Trigonal CuInSe2 from first principles

The starting structure is that of CdSe (P6_3mc), with Cd replaced by equal parts of Cu and In in one ordered arrangement.

Method
PBEsol: plane-wave DFT (Quantum ESPRESSO), gave the structure
PET-MAD-S 1.6: machine-learned potential, relaxed for itself

Computing times, on virtual CPUs of a shared server
Method | k-points | One run
PBEsol (Quantum ESPRESSO) | 9×9×5 | 4 min on 4 CPUs
PET-MAD-S 1.6 | n/a | under 1 s on 1 CPU
One run is the wall time to compute the 4-atom cell from scratch, at fixed geometry with those k-points, plus any analysis of its bands, orbitals and charges, which differs between methods.

Structure
data_CuInSe2
_symmetry_space_group_name_H-M 'P3m1'
_symmetry_Int_Tables_number 156
_cell_length_a 4.06
_cell_length_b 4.06
_cell_length_c 6.715
_cell_angle_alpha 90
_cell_angle_beta 90
_cell_angle_gamma 120
loop_
_atom_site_label
_atom_site_fract_x
_atom_site_fract_y
_atom_site_fract_z
Cu1 0 0 0.9729
Se1 0.3333 0.6667 0.9077
Se2 0 0 0.3416
In1 0.3333 0.6667 0.5295

In has 4 Se at 2.54 to 2.66 Å; Cu has 4 Se at 2.38 to 2.48 Å.

Properties
Property | PBEsol | PET-MAD-S 1.6
Formation energy (eV/atom) | −0.346 | −0.495
Volume per atom (Å³) | 23.96 | 24.54
Bulk modulus (GPa) | n/a | 55
Highest TO phonon at Γ (cm⁻¹) | n/a | 235

It has no band gap in PBEsol.

Experiment
A sample of this composition has been made, with a cell that fits I-42d (quoted by Mobarak et al., 2020).

Stability
At 0 K, PBEsol in the program GPAW finds no imaginary vibration at the zone centre.